CrCu2 (I4/mmm)

This crystal was built from CrAu2 (I4/mmm) by replacing Au by Cu.

How was it computed?
Our DFT code relaxed the cell in PBEsol, with our DFT code's soft PAW datasets, plane waves to 420 eV, Gaussian smearing of 0.1 eV. That geometry also served for r2SCAN (Quantum ESPRESSO). A copy was also relaxed with the machine-learned potential PET-OMat-S.

Computing times, on virtual CPUs of a shared AMD EPYC server
Method | k-points | One run
PBEsol (our DFT code) | 10×10×4 | 42 s on 1 CPU
r2SCAN (Quantum ESPRESSO) | 10×10×4 | not given
HSE06 (our DFT code) | 8×8×3 | 53 s on 4 CPUs
PET-OMat-S | n/a | under 1 s on 1 CPU
PBEsol+DMFT (w2dynamics) | 20×20×20 | not given
One run is the wall time to compute the 6-atom cell from scratch, at fixed geometry with those k-points, plus any analysis of its bands, orbitals and charges, which differs between methods. DMFT's k-points and times are for primitive cells, which can have fewer atoms, and one run covers its bands and all the iterations of its loop.

A machine-learned potential finds that this structure, once disturbed, distorts and gains at least 8 meV per atom. The density of states is a broadened average over interpolated bands, and can be 20% or more from the value at the Fermi level itself. Bulk CrCu2 was computed with one antiparallel order, which can lower its symmetry. At its relaxed geometry under PBEsol, the parallel order ends about 35 meV per magnetic atom higher, and no other order was tried.

Where are the atoms?
The crystal is tetragonal (I4/mmm). Its 6-atom cell in fractional coordinates:
a, b, c = 3.046, 3.046, 7.947 Å; α, β, γ = 90°, 90°, 90°
Cr 0 0 0
Cr 0.5 0.5 0.5
Cu 0.5 0.5 0.1711
Cu 0 0 0.3289
Cu 0 0 0.6711
Cu 0.5 0.5 0.8289

What does the calculation predict?
Formation energy (eV/atom): PBEsol gives 0.365, PET-OMat-S gives 0.311
Volume per atom (Å³): PBEsol gives 12.29, PET-OMat-S gives 12.84
Bulk modulus (GPa): PBEsol gives 146, PET-OMat-S gives 113
Density of states within 0.4 eV of E_F (states/eV per atom): PBEsol gives 0.67, r2SCAN gives 0.36

It has no band gap in PBEsol, and the states at the Fermi level are mainly Cr d. The hybrid HSE06 in our DFT code disagrees on the formation energy, giving 0.175 eV/atom. Dynamical mean-field theory (PBEsol+DMFT in w2dynamics; U = 4.5 eV and J = 0.7 eV on Cr d; U = 9.4 eV and J = 0.98 eV on Cu d) describes the paramagnet at 600 K. Such results depend on U and J. The paramagnet is a bad metal, in which d electrons of Cr scatter too strongly to form quasiparticles, so it has no mass enhancement. It has unscreened d moments of up to 4.1 μB.

What is known of its stability?
At 0 K, PBEsol finds no imaginary vibration at the zone centre, though the hybrid HSE06 in our DFT code finds it unstable against strain. In PBEsol it is unstable against its elements.